Relaxed structures: HfNb5N6

A uniaxial stress strained HfNb5N6 along [100]. Positive strain is tensile. Indices refer to the conventional cell of the ordered crystal (C2/m). On the cubic axes of the simpler crystal in which Nb and Hf aren't told apart, [100] is of the type <552>. The atoms and the rest of the lattice relaxed, so that the only stress is the imposed one.

HfNb5N6 (C2/m), unstable to distortion according to a learned potential, relaxed in r2SCAN (VASP):
{"group": "C2/m", "cell": {"a": 16.14, "b": 3.098, "c": 5.522, "beta": 108.59}, "sites": [["Hf", "2a", 0, 0, 0], ["N", "4i", 0.0808, 0, 0.3932], ["N", "4i", 0.0856, 0.5, 0.9236], ["N", "4i", 0.243, 0, 0.2213], ["Nb", "2d", 0, 0.5, 0.5], ["Nb", "4i", 0.1622, 0, 0.7963], ["Nb", "4i", 0.1739, 0.5, 0.3599]]}

HfNb5N6 (C2/m), unstable to distortion according to a learned potential, relaxed in LDA (VASP):
{"group": "C2/m", "cell": {"a": 16.022, "b": 3.073, "c": 5.403, "beta": 108.74}, "sites": [["Hf", "2a", 0, 0, 0], ["N", "4i", 0.0804, 0, 0.4008], ["N", "4i", 0.0867, 0.5, 0.9232], ["N", "4i", 0.2428, 0, 0.2279], ["Nb", "2d", 0, 0.5, 0.5], ["Nb", "4i", 0.1642, 0, 0.8036], ["Nb", "4i", 0.1705, 0.5, 0.3572]]}

HfNb5N6 (C2/m), -1.2% uniaxial strain along [100], relaxed in r2SCAN (VASP):
{"group": "C2/m", "cell": {"a": 15.921, "b": 3.108, "c": 5.587, "beta": 109.45}, "sites": [["Hf", "2a", 0, 0, 0], ["N", "4i", 0.0828, 0, 0.3929], ["N", "4i", 0.0856, 0.5, 0.9271], ["N", "4i", 0.2465, 0, 0.2203], ["Nb", "2d", 0, 0.5, 0.5], ["Nb", "4i", 0.1587, 0, 0.7959], ["Nb", "4i", 0.1771, 0.5, 0.3558]]}

HfNb5N6 (C2/m), -1.2% uniaxial strain along [100], relaxed in LDA (VASP):
{"group": "C2/m", "cell": {"a": 15.828, "b": 3.091, "c": 5.415, "beta": 108.7}, "sites": [["Hf", "2a", 0, 0, 0], ["N", "4i", 0.0807, 0, 0.4004], ["N", "4i", 0.0867, 0.5, 0.9235], ["N", "4i", 0.243, 0, 0.2269], ["Nb", "2d", 0, 0.5, 0.5], ["Nb", "4i", 0.164, 0, 0.8033], ["Nb", "4i", 0.1712, 0.5, 0.357]]}

HfNb5N6 (C2/m), -2.4% uniaxial strain along [100], relaxed in r2SCAN (VASP):
{"group": "C2/m", "cell": {"a": 15.733, "b": 3.135, "c": 5.614, "beta": 110.15}, "sites": [["Hf", "2a", 0, 0, 0], ["N", "4i", 0.0843, 0, 0.3958], ["N", "4i", 0.0852, 0.5, 0.9292], ["N", "4i", 0.2491, 0, 0.2217], ["Nb", "2d", 0, 0.5, 0.5], ["Nb", "4i", 0.1565, 0, 0.7978], ["Nb", "4i", 0.1795, 0.5, 0.3524]]}

HfNb5N6 (C2/m), -2.4% uniaxial strain along [100], relaxed in LDA (VASP):
{"group": "C2/m", "cell": {"a": 15.636, "b": 3.116, "c": 5.417, "beta": 108.62}, "sites": [["Hf", "2a", 0, 0, 0], ["N", "4i", 0.0808, 0, 0.4007], ["N", "4i", 0.0867, 0.5, 0.9236], ["N", "4i", 0.2431, 0, 0.227], ["Nb", "2d", 0, 0.5, 0.5], ["Nb", "4i", 0.1641, 0, 0.8036], ["Nb", "4i", 0.1713, 0.5, 0.3565]]}

HfNb5N6 (C2/m), -3.6% uniaxial strain along [100], relaxed in r2SCAN (VASP):
{"group": "C2/m", "cell": {"a": 15.54, "b": 3.155, "c": 5.619, "beta": 109.99}, "sites": [["Hf", "2a", 0, 0, 0], ["N", "4i", 0.084, 0, 0.3957], ["N", "4i", 0.0853, 0.5, 0.9291], ["N", "4i", 0.2488, 0, 0.2222], ["Nb", "2d", 0, 0.5, 0.5], ["Nb", "4i", 0.1568, 0, 0.7971], ["Nb", "4i", 0.1792, 0.5, 0.3526]]}

HfNb5N6 (C2/m), -3.6% uniaxial strain along [100], relaxed in LDA (VASP):
{"group": "C2/m", "cell": {"a": 15.444, "b": 3.14, "c": 5.421, "beta": 108.56}, "sites": [["Hf", "2a", 0, 0, 0], ["N", "4i", 0.081, 0, 0.4009], ["N", "4i", 0.0867, 0.5, 0.9238], ["N", "4i", 0.2433, 0, 0.2272], ["Nb", "2d", 0, 0.5, 0.5], ["Nb", "4i", 0.1641, 0, 0.8039], ["Nb", "4i", 0.1715, 0.5, 0.356]]}

HfNb5N6 (C2/m), -3.6% uniaxial strain along [100], other dimensions held, relaxed in r2SCAN (VASP):
{"group": "C2/m", "cell": {"a": 15.535, "b": 3.094, "c": 5.551, "beta": 108.88}, "sites": [["Hf", "2a", 0, 0, 0], ["N", "4i", 0.0817, 0, 0.392], ["N", "4i", 0.0861, 0.5, 0.9274], ["N", "4i", 0.2447, 0, 0.2185], ["Nb", "2d", 0, 0.5, 0.5], ["Nb", "4i", 0.1598, 0, 0.7958], ["Nb", "4i", 0.1758, 0.5, 0.3579]]}

HfNb5N6 (C2/m), -3.6% uniaxial strain along [100], other dimensions held, relaxed in LDA (VASP):
{"group": "C2/m", "cell": {"a": 15.445, "b": 3.073, "c": 5.383, "beta": 108.11}, "sites": [["Hf", "2a", 0, 0, 0], ["N", "4i", 0.0808, 0, 0.3992], ["N", "4i", 0.0871, 0.5, 0.9246], ["N", "4i", 0.2429, 0, 0.2244], ["Nb", "2d", 0, 0.5, 0.5], ["Nb", "4i", 0.1636, 0, 0.8026], ["Nb", "4i", 0.1717, 0.5, 0.3572]]}
